Relaxed structures: TaAs2

In TaAs2, one As atom in 32 (8-fold site) was replaced by Al, Ga or Bi. All runs used one cell of 48 atoms, in which the atoms and the lattice relaxed.

TaAs2 (C2/m), relaxed in HISS:
{"group": "C2/m", "cell": {"a": 9.301, "b": 3.385, "c": 7.744, "beta": 119.77}, "sites": [["As", "4i", 0.0946, 0.5, 0.8936], ["As", "4i", 0.1385, 0, 0.5269], ["Ta", "4i", 0.1575, 0, 0.1963]]}

Al substituting for As (8-fold site) in TaAs2 (C2/m), 1 in 32, relaxed in r2SCAN:
48
Lattice="9.3782 0 -0.0184 -3.8925 6.823 6.7833 -3.8925 -6.823 6.7833" pbc="T T T"
Al 3.257 0 0.875
Ta 0.585 0 1.361
As 1.534 -1.689 3.179
As 6.218 0 3.171
As 1.534 1.689 3.179
As 3.941 -1.692 3.538
As 3.941 1.692 3.538
As -0.726 -3.418 3.571
As -0.783 0 3.61
As -0.726 3.418 3.571
Ta 0.1 -5.089 5.442
Ta 4.78 -3.41 5.43
Ta 4.772 0 5.422
Ta 4.78 3.41 5.43
Ta 0.1 5.089 5.442
Ta 0.084 -1.7 5.452
Ta 0.084 1.7 5.452
As 2.109 -3.386 6.031
As 2.097 0 6.045
As 2.109 3.386 6.031
As -2.542 -5.172 6.123
As -2.592 -1.713 6.058
As -2.592 1.713 6.058
As -2.542 5.172 6.123
As 4.166 -5.109 7.461
As -0.498 -3.438 7.49
As 4.19 -1.704 7.475
As -0.503 0 7.489
As 4.19 1.704 7.475
As -0.498 3.438 7.49
As 4.166 5.109 7.461
Ta 1.543 -5.075 8.1
Ta -3.181 -3.412 8.101
Ta 1.513 -1.695 8.093
Ta -3.177 0 8.092
Ta 1.513 1.695 8.093
Ta -3.181 3.412 8.101
Ta 1.543 5.075 8.1
As 2.35 -3.399 9.972
As -2.342 -1.703 9.977
As 2.353 0 9.977
As -2.342 1.703 9.977
As 2.35 3.399 9.972
As 0.065 -1.703 10.343
As 0.065 1.703 10.343
As -4.61 0 10.358
Ta 0.886 0 12.212
As -1.847 0 12.872

Al substituting for As (8-fold site) in TaAs2 (C2/m), 1 in 32, relaxed in PBEsol:
48
Lattice="9.3535 0 0.0029 -3.8669 6.7114 6.745 -3.8669 -6.7114 6.745" pbc="T T T"
Al 3.253 0 0.88
Ta 0.586 0 1.353
As 1.539 -1.658 3.172
As 6.204 0 3.185
As 1.539 1.658 3.172
As 3.952 -1.67 3.531
As 3.952 1.67 3.531
As -0.717 -3.361 3.554
As -0.767 0 3.592
As -0.717 3.361 3.554
Ta 0.109 -5.017 5.418
Ta 4.781 -3.359 5.426
Ta 0.099 -1.676 5.436
Ta 4.774 0 5.421
Ta 0.099 1.676 5.436
Ta 4.781 3.359 5.426
Ta 0.109 5.017 5.418
As 2.126 -3.336 5.99
As -2.559 -1.686 6.012
As 2.116 0 6.004
As -2.559 1.686 6.012
As 2.126 3.336 5.99
As -2.518 -5.087 6.068
As -2.518 5.087 6.068
As 4.162 -5.027 7.459
As -0.492 -3.39 7.471
As 4.184 -1.679 7.474
As -0.498 0 7.472
As 4.184 1.679 7.474
As -0.492 3.39 7.471
As 4.162 5.027 7.459
Ta -3.153 0 8.045
Ta 1.56 -5.002 8.062
Ta -3.157 -3.359 8.056
Ta 1.527 -1.672 8.055
Ta 1.527 1.672 8.055
Ta -3.157 3.359 8.056
Ta 1.56 5.002 8.062
As 2.358 -3.346 9.941
As -2.319 -1.676 9.93
As 2.359 0 9.94
As -2.319 1.676 9.93
As 2.358 3.346 9.941
As 0.092 -1.676 10.29
As -4.576 0 10.295
As 0.092 1.676 10.29
Ta 0.909 0 12.164
As -1.793 0 12.786

Ga substituting for As (8-fold site) in TaAs2 (C2/m), 1 in 32, relaxed in r2SCAN:
48
Lattice="9.3709 0 -0.0124 -3.8851 6.8235 6.7802 -3.8851 -6.8235 6.7802" pbc="T T T"
Ga 3.285 0 0.922
Ta 0.629 0 1.345
As 1.536 -1.696 3.185
As 6.223 0 3.175
As 1.536 1.696 3.185
As 3.941 -1.697 3.548
As 3.941 1.697 3.548
As -0.725 -3.417 3.569
As -0.765 0 3.594
As -0.725 3.417 3.569
Ta 0.096 -5.088 5.442
Ta 4.778 -3.41 5.432
Ta 4.774 0 5.426
Ta 4.778 3.41 5.432
Ta 0.096 5.088 5.442
Ta 0.087 -1.701 5.451
Ta 0.087 1.701 5.451
As 2.109 -3.391 6.035
As 2.099 0 6.047
As 2.109 3.391 6.035
As -2.55 -5.154 6.096
As -2.585 -1.711 6.055
As -2.585 1.711 6.055
As -2.55 5.154 6.096
As 4.174 -5.114 7.466
As -0.494 -3.44 7.49
As 4.19 -1.705 7.477
As -0.499 0 7.489
As 4.19 1.705 7.477
As -0.494 3.44 7.49
As 4.174 5.114 7.466
Ta 1.543 -5.085 8.101
Ta -3.173 -3.413 8.096
Ta 1.514 -1.698 8.094
Ta -3.172 0 8.093
Ta 1.514 1.698 8.094
Ta -3.173 3.413 8.096
Ta 1.543 5.085 8.101
As 2.351 -3.404 9.969
As -2.339 -1.706 9.976
As 2.352 0 9.975
As -2.339 1.706 9.976
As 2.351 3.404 9.969
As 0.068 -1.703 10.343
As 0.068 1.703 10.343
As -4.605 0 10.358
Ta 0.888 0 12.21
As -1.835 0 12.862

Ga substituting for As (8-fold site) in TaAs2 (C2/m), 1 in 32, relaxed in PBEsol:
48
Lattice="9.3378 0 0.005 -3.8588 6.7297 6.7343 -3.8588 -6.7297 6.7343" pbc="T T T"
Ga 3.282 0 0.931
Ta 0.632 0 1.33
As 1.533 -1.672 3.172
As 6.202 0 3.173
As 1.533 1.672 3.172
As -0.712 -3.37 3.547
As 3.943 -1.676 3.532
As 3.943 1.676 3.532
As -0.712 3.37 3.547
As -0.748 0 3.569
Ta 0.103 -5.025 5.42
Ta 4.771 -3.365 5.418
Ta 0.098 -1.68 5.426
Ta 4.768 0 5.411
Ta 0.098 1.68 5.426
Ta 4.771 3.365 5.418
Ta 0.103 5.025 5.42
As -2.527 -5.08 6.034
As 2.121 -3.346 5.983
As -2.555 -1.687 5.997
As 2.112 0 5.997
As -2.555 1.687 5.997
As 2.121 3.346 5.983
As -2.527 5.08 6.034
As 4.164 -5.044 7.452
As -0.489 -3.393 7.467
As 4.179 -1.681 7.464
As -0.494 0 7.465
As 4.179 1.681 7.464
As -0.489 3.393 7.467
As 4.164 5.044 7.452
Ta -3.147 -3.366 8.041
Ta 1.523 -1.676 8.045
Ta -3.146 0 8.036
Ta 1.523 1.676 8.045
Ta -3.147 3.366 8.041
Ta 1.553 -5.018 8.05
Ta 1.553 5.018 8.05
As 2.354 -3.358 9.921
As -2.32 -1.682 9.919
As 2.355 0 9.925
As -2.32 1.682 9.919
As 2.354 3.358 9.921
As 0.091 -1.681 10.28
As -4.567 0 10.288
As 0.091 1.681 10.28
Ta 0.906 0 12.147
As -1.787 0 12.76

Bi substituting for As (8-fold site) in TaAs2 (C2/m), 1 in 32, relaxed in r2SCAN:
48
Lattice="9.4177 0 -0.0127 -3.9047 6.8735 6.7755 -3.9047 -6.8735 6.7755" pbc="T T T"
Bi 3.326 0 0.854
Ta 0.589 0 1.363
As 1.522 -1.727 3.193
As 6.25 0 3.183
As 1.522 1.727 3.193
As -0.736 -3.435 3.571
As 3.962 -1.736 3.575
As -0.786 0 3.614
As 3.962 1.736 3.575
As -0.736 3.435 3.571
Ta 0.106 -5.119 5.402
Ta 4.789 -3.435 5.433
Ta 0.076 -1.714 5.442
Ta 4.787 0 5.424
Ta 0.076 1.714 5.442
Ta 4.789 3.435 5.433
Ta 0.106 5.119 5.402
As 2.113 -3.416 6.039
As 2.103 0 6.043
As 2.113 3.416 6.039
As -2.615 -5.158 6.061
As -2.606 -1.719 6.053
As -2.606 1.719 6.053
As -2.615 5.158 6.061
As 4.199 -5.136 7.466
As -0.483 -3.428 7.477
As 4.22 -1.712 7.476
As -0.493 0 7.483
As 4.22 1.712 7.476
As -0.483 3.428 7.477
As 4.199 5.136 7.466
Ta 1.582 -5.087 8.117
Ta -3.178 -3.433 8.097
Ta 1.535 -1.704 8.094
Ta -3.174 0 8.092
Ta 1.535 1.704 8.094
Ta -3.178 3.433 8.097
Ta 1.582 5.087 8.117
As -2.336 -1.716 9.95
As -2.336 1.716 9.95
As 2.369 -3.406 9.969
As 2.37 0 9.958
As 2.369 3.406 9.969
As 0.07 -1.715 10.343
As -4.63 0 10.348
As 0.07 1.715 10.343
Ta 0.884 0 12.2
As -1.801 0 12.842

Bi substituting for As (8-fold site) in TaAs2 (C2/m), 1 in 32, relaxed in PBEsol:
48
Lattice="9.3797 0 0.0028 -3.8778 6.7841 6.7296 -3.8778 -6.7841 6.7296" pbc="T T T"
Bi 3.31 0 0.879
Ta 0.589 0 1.348
As 1.514 -1.703 3.18
As 6.22 0 3.174
As 1.514 1.703 3.18
As -0.722 -3.39 3.545
As -0.722 3.39 3.545
As 3.959 -1.716 3.557
As -0.772 0 3.589
As 3.959 1.716 3.557
Ta 0.115 -5.054 5.38
Ta 4.779 -3.39 5.416
Ta 0.085 -1.692 5.416
Ta 4.776 0 5.406
Ta 0.085 1.692 5.416
Ta 4.779 3.39 5.416
Ta 0.115 5.054 5.38
As -2.584 -5.092 6.001
As 2.123 -3.37 5.986
As -2.577 -1.696 5.993
As 2.113 0 5.991
As -2.577 1.696 5.993
As 2.123 3.37 5.986
As -2.584 5.092 6.001
As 4.186 -5.068 7.448
As 4.186 5.068 7.448
As -0.478 -3.382 7.453
As 4.206 -1.689 7.459
As -0.488 0 7.458
As 4.206 1.689 7.459
As -0.478 3.382 7.453
Ta -3.152 -3.388 8.038
Ta 1.542 -1.682 8.043
Ta -3.148 0 8.034
Ta 1.542 1.682 8.043
Ta -3.152 3.388 8.038
Ta 1.588 -5.019 8.064
Ta 1.588 5.019 8.064
As 2.369 -3.36 9.92
As -2.318 -1.693 9.892
As 2.371 0 9.908
As -2.318 1.693 9.892
As 2.369 3.36 9.92
As 0.093 -1.692 10.279
As -4.588 0 10.278
As 0.093 1.692 10.279
Ta 0.901 0 12.137
As -1.764 0 12.747

Bi substituting for As (8-fold site) in TaAs2 (C2/m), 1 in 32, relaxed in r2SCAN+SOC:
48
Lattice="9.4158 0 -0.0139 -3.9047 6.8758 6.7728 -3.9047 -6.8758 6.7728" pbc="T T T"
Bi 3.327 0 0.854
Ta 0.59 0 1.36
As 1.521 -1.727 3.192
As 6.246 0 3.177
As 1.521 1.727 3.192
As -0.736 -3.436 3.569
As 3.961 -1.738 3.574
As -0.786 0 3.611
As 3.961 1.738 3.574
As -0.736 3.436 3.569
Ta 0.106 -5.12 5.401
Ta 4.788 -3.435 5.43
Ta 0.077 -1.715 5.44
Ta 4.786 0 5.421
Ta 0.077 1.715 5.44
Ta 4.788 3.435 5.43
Ta 0.106 5.12 5.401
As 2.112 -3.416 6.036
As 2.102 0 6.04
As 2.112 3.416 6.036
As -2.617 -5.157 6.057
As -2.606 -1.719 6.051
As -2.606 1.719 6.051
As -2.617 5.157 6.057
As 4.197 -5.138 7.463
As -0.484 -3.429 7.474
As 4.218 -1.712 7.471
As -0.494 0 7.48
As 4.218 1.712 7.471
As -0.484 3.429 7.474
As 4.197 5.138 7.463
Ta 1.579 -5.087 8.112
Ta -3.179 -3.434 8.093
Ta 1.533 -1.705 8.09
Ta -3.175 0 8.09
Ta 1.533 1.705 8.09
Ta -3.179 3.434 8.093
Ta 1.579 5.087 8.112
As -2.338 -1.717 9.947
As -2.338 1.717 9.947
As 2.367 -3.408 9.964
As 2.368 0 9.954
As 2.367 3.408 9.964
As 0.069 -1.715 10.338
As -4.63 0 10.346
As 0.069 1.715 10.338
Ta 0.883 0 12.195
As -1.801 0 12.835

Bi substituting for As (8-fold site) in TaAs2 (C2/m), 1 in 32, relaxed in HSE06:
48
Lattice="9.3905 0 0.0005 -3.8839 6.8112 6.759 -3.8839 -6.8112 6.759" pbc="T T T"
Bi 3.314 0 0.863
Ta 0.586 0 1.356
As 1.526 -1.71 3.2
As 6.236 0 3.194
As 1.526 1.71 3.2
As -0.731 -3.405 3.555
As 3.954 -1.724 3.564
As -0.78 0 3.597
As 3.954 1.724 3.564
As -0.731 3.405 3.555
Ta 0.119 -5.075 5.398
Ta 4.789 -3.405 5.434
Ta 0.091 -1.699 5.436
Ta 4.786 0 5.425
Ta 0.091 1.699 5.436
Ta 4.789 3.405 5.434
Ta 0.119 5.075 5.398
As -2.593 -5.111 6.039
As 2.121 -3.387 6.023
As -2.584 -1.704 6.031
As 2.111 0 6.027
As -2.584 1.704 6.031
As 2.121 3.387 6.023
As -2.593 5.111 6.039
As 4.192 -5.09 7.47
As -0.477 -3.396 7.473
As 4.212 -1.697 7.478
As -0.487 0 7.478
As 4.212 1.697 7.478
As -0.477 3.396 7.473
As 4.192 5.09 7.47
Ta 1.579 -5.041 8.103
Ta -3.163 -3.402 8.076
Ta 1.534 -1.688 8.08
Ta -3.161 0 8.072
Ta 1.534 1.688 8.08
Ta -3.163 3.402 8.076
Ta 1.579 5.041 8.103
As -2.314 -1.701 9.941
As -2.314 1.701 9.941
As 2.378 -3.375 9.966
As 2.379 0 9.955
As 2.378 3.375 9.966
As 0.082 -1.699 10.316
As -4.605 0 10.315
As 0.082 1.699 10.316
Ta 0.908 0 12.185
As -1.771 0 12.811

Bi substituting for As (8-fold site) in TaAs2 (C2/m), 1 in 32, relaxed in HISS:
48
Lattice="9.3513 0 -0.0071 -3.8731 6.8001 6.7357 -3.8731 -6.8001 6.7357" pbc="T T T"
Bi 3.302 0 0.85
Ta 0.585 0 1.353
As 1.525 -1.707 3.187
As 6.213 0 3.178
As 1.525 1.707 3.187
As -0.737 -3.399 3.54
As 3.927 -1.72 3.546
As 3.927 1.72 3.546
As -0.737 3.399 3.54
As -0.785 0 3.582
Ta 0.112 -5.067 5.374
Ta 4.762 -3.399 5.406
Ta 0.085 -1.696 5.413
Ta 4.759 0 5.398
Ta 0.085 1.696 5.413
Ta 4.762 3.399 5.406
Ta 0.112 5.067 5.374
As -2.589 -5.103 6.022
As 2.104 -3.382 6.003
As -2.581 -1.701 6.015
As 2.095 0 6.007
As -2.581 1.701 6.015
As 2.104 3.382 6.003
As -2.589 5.103 6.022
As 4.171 -5.082 7.432
As -0.479 -3.392 7.439
As 4.191 -1.695 7.44
As -0.489 0 7.445
As 4.191 1.695 7.44
As -0.479 3.392 7.439
As 4.171 5.082 7.432
Ta -3.154 -3.397 8.05
Ta 1.523 -1.686 8.05
Ta -3.153 0 8.045
Ta 1.523 1.686 8.05
Ta -3.154 3.397 8.05
Ta 1.568 -5.034 8.073
Ta 1.568 5.034 8.073
As 2.366 -3.371 9.926
As -2.306 -1.698 9.905
As 2.367 0 9.915
As -2.306 1.698 9.905
As 2.366 3.371 9.926
As 0.067 -1.696 10.274
As -4.602 0 10.277
As 0.067 1.696 10.274
Ta 0.892 0 12.134
As -1.775 0 12.767
